Relaxed structures: In6NPAs4

In In6NPAs4, every In atom was replaced by Al or Ga. Each began in the structure of In6NPAs4, and the atoms and the lattice relaxed within its symmetry.

In6NPAs4 (Pm), relaxed in LDA (CP2K):
{"group": "Pm", "cell": {"a": 5.764, "b": 4.112, "c": 12.498, "beta": 90.03}, "sites": [["As", "1a", 0.0062, 0, 0.6851], ["As", "1a", 0.9947, 0, 0.3303], ["As", "1b", 0.5003, 0.5, 0.5136], ["As", "1b", 0.5008, 0.5, 0.1515], ["In", "1a", 0.2295, 0, 0.1543], ["In", "1a", 0.2301, 0, 0.5057], ["In", "1a", 0.3207, 0, 0.8379], ["In", "1b", 0.7272, 0.5, 0.3327], ["In", "1b", 0.7308, 0.5, 0.6965], ["In", "1b", 0.7464, 0.5, 0.9731], ["N", "1b", 0.5082, 0.5, 0.8373], ["P", "1a", 0.0052, 0, 0.982]]}

Al6NPAs4 (Pm), relaxed in PBEsol (VASP):
{"group": "Pm", "cell": {"a": 5.324, "b": 3.83, "c": 11.705, "beta": 90.01}, "sites": [["Al", "1a", 0.227, 0, 0.1523], ["Al", "1a", 0.2283, 0, 0.5074], ["Al", "1a", 0.3305, 0, 0.8385], ["Al", "1b", 0.723, 0.5, 0.7035], ["Al", "1b", 0.7258, 0.5, 0.3325], ["Al", "1b", 0.74, 0.5, 0.9662], ["As", "1a", 0.0051, 0, 0.6878], ["As", "1a", 0.9963, 0, 0.3302], ["As", "1b", 0.5025, 0.5, 0.5165], ["As", "1b", 0.5028, 0.5, 0.1484], ["N", "1b", 0.5141, 0.5, 0.8375], ["P", "1a", 0.0047, 0, 0.9794]]}

Al6NPAs4 (Pm), relaxed in LDA (CP2K):
{"group": "Pm", "cell": {"a": 5.283, "b": 3.799, "c": 11.594, "beta": 90.01}, "sites": [["Al", "1a", 0.2278, 0, 0.1529], ["Al", "1a", 0.2289, 0, 0.5071], ["Al", "1a", 0.3288, 0, 0.8382], ["Al", "1b", 0.7239, 0.5, 0.703], ["Al", "1b", 0.7266, 0.5, 0.3326], ["Al", "1b", 0.74, 0.5, 0.9664], ["As", "1a", 0.0047, 0, 0.6872], ["As", "1a", 0.9956, 0, 0.3304], ["As", "1b", 0.5017, 0.5, 0.5162], ["As", "1b", 0.5022, 0.5, 0.1488], ["N", "1b", 0.5151, 0.5, 0.8372], ["P", "1a", 0.0047, 0, 0.9799]]}

Ga6NPAs4 (Pm), relaxed in PBEsol (VASP):
{"group": "Pm", "cell": {"a": 5.367, "b": 3.847, "c": 11.645, "beta": 90.03}, "sites": [["As", "1a", 0.0044, 0, 0.6846], ["As", "1a", 0.9952, 0, 0.3301], ["As", "1b", 0.5, 0.5, 0.5143], ["As", "1b", 0.5001, 0.5, 0.1508], ["Ga", "1a", 0.23, 0, 0.1535], ["Ga", "1a", 0.2316, 0, 0.5056], ["Ga", "1a", 0.3194, 0, 0.8382], ["Ga", "1b", 0.7279, 0.5, 0.7002], ["Ga", "1b", 0.7299, 0.5, 0.3327], ["Ga", "1b", 0.7447, 0.5, 0.97], ["N", "1b", 0.5124, 0.5, 0.8377], ["P", "1a", 0.0043, 0, 0.9824]]}

Ga6NPAs4 (Pm), relaxed in LDA (CP2K):
{"group": "Pm", "cell": {"a": 5.332, "b": 3.82, "c": 11.565, "beta": 90.02}, "sites": [["As", "1a", 0.0044, 0, 0.6845], ["As", "1a", 0.995, 0, 0.3302], ["As", "1b", 0.4996, 0.5, 0.5141], ["As", "1b", 0.5, 0.5, 0.1511], ["Ga", "1a", 0.2301, 0, 0.1537], ["Ga", "1a", 0.2315, 0, 0.5056], ["Ga", "1a", 0.319, 0, 0.8381], ["Ga", "1b", 0.7285, 0.5, 0.6996], ["Ga", "1b", 0.7301, 0.5, 0.3327], ["Ga", "1b", 0.7452, 0.5, 0.9704], ["N", "1b", 0.5122, 0.5, 0.8376], ["P", "1a", 0.0046, 0, 0.9824]]}
